Relaxed structures: MnFe6Ga

One point defect at a time was put into MnFe6Ga: Fe vacancy (site 2 of 2); Ga-on-Fe antisite (site 2 of 2). The perfect cell has 24 atoms. Its lattice was held, and the atoms relaxed.

MnFe6Ga (P-6m2), spin-polarized, relaxed in r2SCAN:
{"group": "P-6m2", "cell": {"a": 5.263, "c": 4.25}, "sites": [["Fe", "3j", 0.0183, 0.5091, 0], ["Fe", "3k", 0.1747, 0.3494, 0.5], ["Ga", "1f", "2/3", "1/3", 0.5], ["Mn", "1a", 0, 0, 0]]}

A neutral Fe vacancy (site 2 of 2) in MnFe6Ga (P-6m2), 24-atom cell, spin-polarized, relaxed in r2SCAN:
23
Lattice="-2.6313 4.5575 4.2501 -2.6313 -4.5575 4.2501 5.2626 0 4.2501" pbc="T T T"
Fe -1.238 0.621 2.002
Fe 1.124 -2.295 4.184
Fe -1.352 -2.291 4.269
Mn -0.036 0.021 4.25
Fe 2.549 0.174 4.316
Fe -1.412 2.249 4.299
Ga 2.611 -1.748 6.334
Fe -2.43 3.187 6.283
Fe -1.252 -3.724 6.378
Fe -0.033 -1.611 6.372
Ga -2.686 -1.488 6.375
Fe -3.53 0.968 6.382
Fe 2.66 2.573 6.368
Ga 0.187 3.171 6.417
Fe 1.287 0.511 6.467
Fe -1.157 0.761 6.498
Fe 1.219 -2.148 8.443
Fe -1.323 -2.242 8.482
Fe 2.609 0.098 8.452
Fe 1.335 2.267 8.5
Fe -2.792 0.018 8.558
Mn -0.117 0.089 8.963
Mn -0.136 0.057 12.287

A neutral Fe vacancy (site 2 of 2) in MnFe6Ga (P-6m2), 24-atom cell, spin-polarized, relaxed in PBEsol (doubtful):
23
Lattice="-2.4956 4.3225 4.0049 -2.4956 -4.3225 4.0049 4.9912 0 4.0049" pbc="T T T"
Fe -1.213 -2.19 3.987
Fe -2.485 0.042 3.99
Mn 0 0 4.005
Fe 2.503 0.065 4.025
Fe -1.279 2.131 4.02
Fe 1.291 2.145 4.023
Fe -1.207 -3.573 6.003
Fe -0.005 -1.491 6.012
Ga 2.448 -1.518 5.996
Ga -2.489 -1.445 6.007
Fe -3.68 0.739 6.001
Fe 1.269 0.744 6.025
Fe 3.705 0.725 6.019
Fe -1.27 0.751 5.995
Fe 2.511 2.817 6.014
Fe -2.505 2.852 5.99
Ga 0.043 2.962 6.018
Mn 2.475 -4.317 7.984
Fe 1.193 -2.208 8
Mn -0.016 0.015 8.035
Fe -2.483 0.071 8.019
Fe -1.3 2.123 7.989
Fe 1.281 2.142 8.01

A neutral Ga-on-Fe antisite (site 2 of 2) in MnFe6Ga (P-6m2), 24-atom cell, spin-polarized, relaxed in r2SCAN:
24
Lattice="-2.6313 4.5575 4.2501 -2.6313 -4.5575 4.2501 5.2626 0 4.2501" pbc="T T T"
Fe 2.617 0.087 4.24
Fe -1.407 2.248 4.248
Fe -1.279 -2.304 4.274
Fe 1.233 -2.31 4.261
Mn -0.002 0.001 4.25
Mn -2.624 4.543 4.267
Fe -1.241 -3.751 6.372
Fe -0.004 -1.608 6.379
Ga -2.649 -1.509 6.375
Ga 2.673 -1.453 6.374
Fe -3.871 0.816 6.395
Fe -1.387 0.763 6.375
Fe 1.401 0.798 6.361
Fe 3.908 0.819 6.375
Fe -2.622 2.945 6.389
Fe 2.62 2.944 6.355
Ga -0.037 2.969 6.376
Fe -1.275 -2.297 8.477
Fe 1.229 -2.315 8.487
Mn 0.016 0.001 8.483
Fe -2.643 0.093 8.514
Fe 2.612 0.094 8.502
Fe 1.365 2.25 8.5
Ga -1.266 0.731 10.625

A neutral Ga-on-Fe antisite (site 2 of 2) in MnFe6Ga (P-6m2), 24-atom cell, spin-polarized, relaxed in PBEsol (doubtful):
24
Lattice="-2.4956 4.3225 4.0049 -2.4956 -4.3225 4.0049 4.9912 0 4.0049" pbc="T T T"
Mn 0.022 -0.013 0.087
Fe -1.216 -2.187 4.007
Mn -0.002 0.001 4.005
Fe 2.482 0.047 4.028
Fe -2.494 0.062 4.005
Fe -1.3 2.129 4.004
Fe -1.238 -3.592 6.017
Fe -0.004 -1.454 5.998
Ga -2.49 -1.444 6.007
Ga 2.518 -1.379 6.013
Fe -1.282 0.714 6.002
Fe 1.273 0.749 6.002
Fe -3.689 0.753 6.006
Fe 3.732 0.753 6.013
Fe -2.507 2.845 6.013
Ga -0.043 2.831 6.001
Fe 2.495 2.818 6.009
Mn 0.022 -0.013 7.923
Fe -1.209 -2.176 8.008
Fe 1.205 -2.168 8.032
Fe -2.511 0.041 7.988
Fe -1.295 2.149 7.987
Fe 1.28 2.143 8.01
Ga -1.236 0.714 10.012
